Relaxed structures: Rb5AgAs2

Films of Rb5AgAs2 were cut with (10-10) or (11-20) faces. Each has the bulk's composition, and bare surfaces. Indices refer to the conventional cell of the ordered crystal (R-3m). The in-plane lattice was held at the bulk's, and all atoms relaxed.

Rb5AgAs2 (R-3m), relaxed in HSE06:
{"group": "R-3m", "cell": {"a": 6.011, "c": 28.387}, "sites": [["Ag", "3b", 0, 0, 0.5], ["As", "6c", 0, 0, 0.4106], ["Rb", "3a", 0, 0, 0], ["Rb", "6c", 0, 0, 0.1315], ["Rb", "6c", 0, 0, 0.283]]}

Rb5AgAs2 (R-3m), relaxed in r2SCAN+rVV10+SOC:
{"group": "R-3m", "cell": {"a": 5.916, "c": 27.865}, "sites": [["Ag", "3b", 0, 0, 0.5], ["As", "6c", 0, 0, 0.4098], ["Rb", "3a", 0, 0, 0], ["Rb", "6c", 0, 0, 0.1332], ["Rb", "6c", 0, 0, 0.283]]}

The (11-20) surface of Rb5AgAs2 (R-3m), 8.9 Å film, relaxed in HSE06:
24
Lattice="10.0788 0.0093 0 -3.5975 9.7755 0 0 0 18.9173" pbc="T T F"
Rb 0.69 1.749 6.016
Rb 5.791 8.036 6.016
Ag 5.039 0.005 6.398
As 7.389 1 6.618
Rb 4.766 3.275 6.553
Rb 1.715 6.509 6.553
As -0.908 8.785 6.618
Rb -1.799 4.888 6.686
Rb 0 0 9.459
Rb 3.448 1.144 9.459
Rb 7.607 2.795 9.459
As 0.895 3.956 9.459
Ag 3.241 4.892 9.459
As 5.587 5.829 9.459
Rb -1.126 6.99 9.459
Rb 3.033 8.641 9.459
Rb -1.799 4.888 12.231
As 7.389 1 12.3
As -0.908 8.785 12.3
Rb 4.766 3.275 12.365
Rb 1.715 6.509 12.365
Ag 5.039 0.005 12.519
Rb 0.69 1.749 12.901
Rb 5.791 8.036 12.901

The (11-20) surface of Rb5AgAs2 (R-3m), 8.9 Å film, relaxed in PBEsol:
24
Lattice="9.8922 0 0 -3.5398 9.6187 0 0 0 18.9173" pbc="T T F"
Rb 0.711 1.737 6.085
Rb 5.642 7.882 6.085
Ag 4.946 0 6.493
Rb 4.627 3.246 6.589
Rb -1.77 4.809 6.567
Rb 1.726 6.372 6.589
As 7.245 1.006 6.678
As -0.892 8.612 6.678
Rb 0 0 9.459
Rb 3.413 1.138 9.459
Rb 7.459 2.828 9.459
As 0.886 3.825 9.459
Ag 3.176 4.809 9.459
As 5.467 5.794 9.459
Rb -1.107 6.791 9.459
Rb 2.94 8.48 9.459
As 7.245 1.006 12.239
As -0.892 8.612 12.239
Rb 4.627 3.246 12.329
Rb 1.726 6.372 12.329
Ag 4.946 0 12.425
Rb -1.77 4.809 12.35
Rb 0.711 1.737 12.832
Rb 5.642 7.882 12.832

The (11-20) surface of Rb5AgAs2 (R-3m), 8.9 Å film, relaxed in r2SCAN:
24
Lattice="10.0023 0.0052 0 -3.5741 9.712 0 0 0 18.9173" pbc="T T F"
Rb 0.68 1.753 6.023
Rb 5.748 7.964 6.023
Ag 5.001 0.003 6.452
As 7.339 0.996 6.634
Rb 4.685 3.241 6.565
Rb 1.743 6.476 6.565
As -0.91 8.722 6.634
Rb -1.787 4.856 6.703
Rb 0 0 9.459
Rb 3.442 1.147 9.459
Rb 7.547 2.789 9.459
As 0.884 3.91 9.459
Ag 3.214 4.859 9.459
As 5.544 5.807 9.459
Rb -1.119 6.928 9.459
Rb 2.987 8.57 9.459
Rb -1.787 4.856 12.214
As 7.339 0.996 12.283
As -0.91 8.722 12.283
Rb 4.685 3.241 12.352
Rb 1.743 6.476 12.352
Ag 5.001 0.003 12.465
Rb 0.68 1.753 12.894
Rb 5.748 7.964 12.894

The (11-20) surface of Rb5AgAs2 (R-3m), 8.9 Å film, relaxed in r2SCAN+rVV10+SOC:
24
Lattice="9.8992 0.0039 0 -3.5385 9.6151 0 0 0 18.9173" pbc="T T F"
Rb 0.685 1.752 6.054
Rb 5.675 7.867 6.054
Ag 4.95 0.002 6.47
Rb 4.616 3.225 6.567
Rb 1.744 6.394 6.567
As 7.269 1.001 6.652
Rb -1.769 4.808 6.725
As -0.908 8.618 6.652
Rb 0 0 9.459
Rb 3.424 1.141 9.459
Rb 7.443 2.775 9.459
As 0.87 3.839 9.459
Ag 3.18 4.809 9.459
As 5.491 5.78 9.459
Rb -1.082 6.844 9.459
Rb 2.937 8.478 9.459
Rb -1.769 4.808 12.193
As 7.269 1.001 12.265
As -0.908 8.618 12.265
Ag 4.95 0.002 12.447
Rb 4.616 3.225 12.35
Rb 1.744 6.394 12.35
Rb 0.685 1.752 12.863
Rb 5.675 7.867 12.863
